Relaxed structures: Au5In6Sb4

In Au5In6Sb4, one In atom in 12 (site 5 of 6) was replaced by Cd or Pb. All runs used one cell of 30 atoms, in which the atoms and the lattice relaxed.

Au5In6Sb4 (P1), relaxed in PBEsol:
30
Lattice="-7.7453 -2.2982 0.0683 -0.0384 9.3207 -0.0039 -2.0372 2.3429 -10.0695" pbc="T T T"
Au -2.076 2.342 -10.053
Au -2.096 7.002 -10.055
Sb -6.974 4.684 -9.486
Sb -6.993 9.344 -9.488
Sb -9.186 2.373 -8.435
Sb -9.206 7.034 -8.437
Au -6.309 2.353 -7.938
Au -6.328 7.014 -7.94
In -3.531 2.331 -7.459
In -3.55 6.992 -7.461
In -5.603 4.681 -6.465
In -5.623 9.342 -6.467
Au -2.792 4.665 -5.998
Au -2.811 9.325 -6
In -7.724 2.367 -5.478
In -7.743 7.028 -5.48
In -2.058 2.341 -4.539
In -2.078 7.001 -4.541
Au -6.997 0.041 -4.027
Au -7.016 4.702 -4.029
In -4.146 0.022 -3.563
In -4.165 4.682 -3.565
Sb -6.318 2.373 -2.501
Sb -6.337 7.034 -2.503
Au -3.465 2.353 -2.069
Au -3.484 7.013 -2.071
In -0.671 2.332 -1.589
In -0.69 6.992 -1.591
Sb -2.798 0.02 -0.491
Sb -2.817 4.68 -0.493

Au5In6Sb4 (P1), relaxed in r2SCAN:
30
Lattice="-7.7255 -2.3106 0.1159 -0.0365 9.3658 0.0109 -1.9667 2.3381 -10.2606" pbc="T T T"
Au -2.015 2.342 -10.229
Au -2.033 7.025 -10.224
Sb -6.859 4.697 -9.576
Sb -6.877 9.38 -9.57
Sb -9.146 2.374 -8.539
Sb -9.164 7.057 -8.534
Au -6.3 2.353 -7.966
Au -6.318 7.036 -7.961
In -3.506 2.336 -7.605
In -3.525 7.019 -7.599
In -5.583 4.692 -6.526
In -5.601 9.375 -6.521
Au -2.759 4.682 -6.116
Au -2.777 9.365 -6.111
In -7.673 2.368 -5.483
In -7.691 7.051 -5.478
In -2.016 2.344 -4.669
In -2.034 7.027 -4.663
Au -6.941 0.028 -4.052
Au -6.959 4.711 -4.046
In -4.082 0.013 -3.645
In -4.1 4.696 -3.639
Sb -6.264 2.371 -2.497
Sb -6.282 7.053 -2.492
Au -3.375 2.357 -2.184
Au -3.393 7.04 -2.178
In -0.613 2.343 -1.619
In -0.632 7.026 -1.614
Sb -2.808 0.012 -0.529
Sb -2.826 4.695 -0.524

Cd substituting for In (site 5 of 6) in Au5In6Sb4 (P1), 1 in 12, relaxed in PBEsol:
30
Lattice="-7.7242 -2.3163 0.0283 -0.0244 9.3455 -0.0316 -2.088 2.3759 -10.0474" pbc="T T T"
Au -2.123 11.705 -10.076
Sb -7.003 4.706 -9.483
Sb -6.997 9.38 -9.497
Sb -9.192 2.401 -8.496
Sb -9.209 7.059 -8.497
Au -6.334 7.031 -7.971
Au -6.307 2.384 -7.94
In -3.563 7.023 -7.473
In -3.537 2.348 -7.44
In -5.593 4.712 -6.453
In -5.624 9.372 -6.51
Au -2.801 4.686 -6.019
Au -2.821 9.36 -6.011
In -7.734 2.374 -5.506
In -7.76 7.052 -5.511
In -2.1 2.39 -4.529
In -2.142 6.999 -4.55
Au -7.059 4.718 -4.073
Au -7.002 0.047 -4.046
In -4.16 0.028 -3.55
Cd -4.187 4.695 -3.582
Sb -6.288 2.416 -2.562
Sb -6.306 7.026 -2.576
Au -3.469 2.349 -2.071
Au -3.493 7.049 -2.077
In -0.672 2.338 -1.591
In -0.705 7.017 -1.609
Sb -2.823 4.691 -0.583
Sb -2.77 0.027 -0.492
Au -0.061 4.683 -0.029

Cd substituting for In (site 5 of 6) in Au5In6Sb4 (P1), 1 in 12, relaxed in r2SCAN:
30
Lattice="-7.7466 -2.3179 0.0496 -0.0351 9.3876 -0.0426 -2.0737 2.4004 -10.1898" pbc="T T T"
Au -2.13 11.77 -10.223
Sb -6.994 4.729 -9.579
Sb -6.985 9.422 -9.606
Sb -9.221 2.441 -8.595
Sb -9.244 7.112 -8.6
Au -6.312 2.396 -7.998
Au -6.358 7.063 -8.027
In -3.571 7.059 -7.576
In -3.531 2.366 -7.538
In -5.65 9.42 -6.591
In -5.613 4.741 -6.53
Au -2.805 4.715 -6.103
Au -2.833 9.408 -6.103
In -7.748 2.4 -5.558
In -7.785 7.098 -5.561
In -2.091 2.408 -4.611
In -2.143 7.044 -4.634
Au -7.012 0.066 -4.098
Au -7.078 4.758 -4.13
In -4.157 0.038 -3.609
Cd -4.191 4.728 -3.644
Sb -6.305 2.447 -2.592
Sb -6.329 7.082 -2.607
Au -3.449 2.368 -2.144
Au -3.48 7.101 -2.148
In -0.656 2.354 -1.624
In -0.693 7.051 -1.649
Sb -2.855 4.727 -0.611
Sb -2.786 0.044 -0.495
Au -0.096 4.706 -0.027

Pb substituting for In (site 5 of 6) in Au5In6Sb4 (P1), 1 in 12, relaxed in PBEsol:
30
Lattice="-7.7638 -2.3147 0.0762 -0.0239 9.338 0.0046 -2.0246 2.3348 -10.1143" pbc="T T T"
Au -2.062 7.007 -10.091
Au -2.055 11.664 -10.105
Sb -6.958 4.691 -9.519
Sb -6.959 9.344 -9.526
Sb -9.159 2.346 -8.497
Sb -9.197 7.026 -8.471
Au -6.311 2.342 -7.969
Au -6.344 7.016 -7.937
In -3.528 2.327 -7.493
In -3.548 7.003 -7.507
In -5.609 4.671 -6.491
In -5.627 9.349 -6.475
Au -2.743 4.67 -6.115
Au -2.813 9.338 -6.047
In -7.724 2.348 -5.497
In -7.766 7.035 -5.486
In -2.057 2.325 -4.574
In -2.108 7.022 -4.57
Au -7.099 4.696 -4.059
Au -7.018 0.018 -4.042
In -4.16 0.014 -3.588
Pb -4.151 4.669 -3.557
Sb -6.342 2.34 -2.491
Sb -6.358 7.035 -2.488
Au -3.42 2.259 -2.02
Au -3.455 7.102 -2.012
In -0.646 2.342 -1.599
In -0.669 6.993 -1.603
Sb -2.768 0.01 -0.431
Sb -2.803 4.686 -0.435

Pb substituting for In (site 5 of 6) in Au5In6Sb4 (P1), 1 in 12, relaxed in r2SCAN:
30
Lattice="-7.7762 -2.3302 0.1089 -0.0211 9.3914 0.0255 -1.979 2.3251 -10.2596" pbc="T T T"
Au -2.028 7.034 -10.206
Sb -6.905 4.712 -9.579
Sb -6.886 9.375 -9.596
Sb -9.157 2.337 -8.584
Sb -9.195 7.05 -8.539
Au -6.317 2.338 -8.005
Au -6.364 7.041 -7.938
In -3.519 2.33 -7.603
In -3.548 7.034 -7.601
In -5.608 4.678 -6.536
In -5.628 9.387 -6.515
Au -2.725 4.69 -6.212
Au -2.793 9.378 -6.125
In -7.714 2.348 -5.515
In -7.759 7.061 -5.475
In -2.027 2.328 -4.678
In -2.088 7.049 -4.643
Au -6.999 0.006 -4.071
Au -7.089 4.701 -4.077
In -4.135 -0.003 -3.662
Pb -4.111 4.686 -3.599
Sb -6.322 2.331 -2.488
Sb -6.351 7.059 -2.471
Au -3.351 2.235 -2.118
Au -3.403 7.155 -2.06
In -0.603 2.368 -1.623
In -0.632 7.021 -1.617
Sb -2.776 0.009 -0.442
Sb -2.823 4.697 -0.418
Au -0.024 9.386 0.023
